Relaxed structures: RuCuAl2

Films of RuCuAl2 with (110) faces were cut to different thicknesses. Each has the bulk's composition, and bare surfaces. The in-plane lattice was held at the bulk's, and all atoms relaxed.

The (110) surface of RuCuAl2 (P4/mmm), 4.3 Å film, relaxed in PBEsol:
8
Lattice="5.6476 0 0 0 4.2992 0 0 0 15.1497" pbc="T T F"
Cu 2.824 2.15 6.434
Al 1.371 0 6.527
Al 4.277 0 6.527
Ru 0 2.15 6.507
Ru 0 0 8.643
Al 1.371 2.15 8.622
Al 4.277 2.15 8.622
Cu 2.824 0 8.716

The (110) surface of RuCuAl2 (P4/mmm), 6.4 Å film, relaxed in PBEsol:
12
Lattice="5.6476 0 0 0 4.2992 0 0 0 17.2994" pbc="T T F"
Al 1.379 0 6.471
Al 4.268 0 6.471
Ru 0 2.15 6.544
Cu 2.824 2.15 6.513
Ru 0 0 8.65
Cu 2.824 0 8.65
Al 1.361 2.15 8.65
Al 4.287 2.15 8.65
Al 1.379 0 10.828
Al 4.268 0 10.828
Ru 0 2.15 10.756
Cu 2.824 2.15 10.787

The (110) surface of RuCuAl2 (P4/mmm), 8.6 Å film, relaxed in PBEsol:
16
Lattice="5.6476 0 0 0 4.2992 0 0 0 19.4491" pbc="T T F"
Al 1.391 0 6.492
Al 4.257 0 6.492
Ru 0 2.15 6.52
Cu 2.824 2.15 6.464
Al 1.359 2.15 8.592
Al 4.289 2.15 8.592
Ru 0 0 8.687
Cu 2.824 0 8.75
Cu 2.824 2.15 10.699
Ru 0 2.15 10.762
Al 1.359 0 10.857
Al 4.289 0 10.857
Ru 0 0 12.929
Cu 2.824 0 12.985
Al 1.391 2.15 12.957
Al 4.257 2.15 12.957
